KHg2BSe2S2 (Pmn21)

This crystal was built from AgHg2BS4 (Pmn21) by replacing 50% of the S by Se in an ordered pattern, then replacing Ag by K.

Method
Our DFT code relaxed the cell in PBEsol, with our DFT code's soft PAW datasets, plane waves to 420 eV, Gaussian smearing of 0.1 eV. That geometry also served for HLE17 (VASP). A copy was also relaxed with the machine-learned potential SevenNet-l3i5.

Computing times, on virtual CPUs of a shared AMD EPYC server
Method | k-points | One run
PBEsol (our DFT code) | 4×5×5 | 2 min on 1 CPU
HLE17 (VASP) | 4×5×5 | not given
r2SCAN (our DFT code) | 4×5×5 | 1.8 min on 1 CPU
HSE06 (our DFT code) | 4×5×5 | 98 s on 8 CPUs
SevenNet-l3i5 | n/a | under 1 s on 1 CPU
One run is the wall time to compute the 16-atom cell from scratch, at fixed geometry with those k-points, plus any analysis of its bands, orbitals and charges, which differs between methods.

The cell's proportions changed by 29% as it relaxed. Spin-orbit coupling is left out of the properties listed below, though the crystal holds Hg. The formation energy's elemental references include the S8 molecule. HLE17 is the meta-GGA TPSS with its exchange raised by a quarter and its correlation halved, for band gaps.

Structure
The crystal is orthorhombic (Pmn21). Its primitive cell in extended XYZ format, in Å:
16
Lattice="9.399 0 0 0 6.2276 0 0 0 6.3715" pbc="T T T"
B 0 1.183 3.337
B 4.699 5.044 0.151
S 0 5.546 2.947
S 4.699 0.682 6.132
S 0 1.732 5.176
S 4.699 4.496 1.99
Se 1.765 1.889 2.571
Se 2.934 4.338 5.757
Se 7.634 1.889 2.571
Se 6.465 4.338 5.757
K 0 4.979 6.264
K 4.699 1.249 3.079
Hg 2.357 4.478 3.14
Hg 2.342 1.75 6.325
Hg 7.042 4.478 3.14
Hg 7.057 1.75 6.325

Stability
At 0 K, PBEsol finds no imaginary vibration at the zone centre.

Properties
Property | Method and value
Band gap (eV) | PBEsol gives 0.00, HLE17 gives 0.13
Formation energy (eV/atom) | PBEsol gives −0.421, SevenNet-l3i5 gives −0.414
Volume per atom (Å³) | PBEsol gives 23.31, SevenNet-l3i5 gives 25.04
Bulk modulus (GPa) | PBEsol gives 40, SevenNet-l3i5 gives 37

It has no band gap in PBEsol, and the states at the Fermi level are mainly Se p and S p.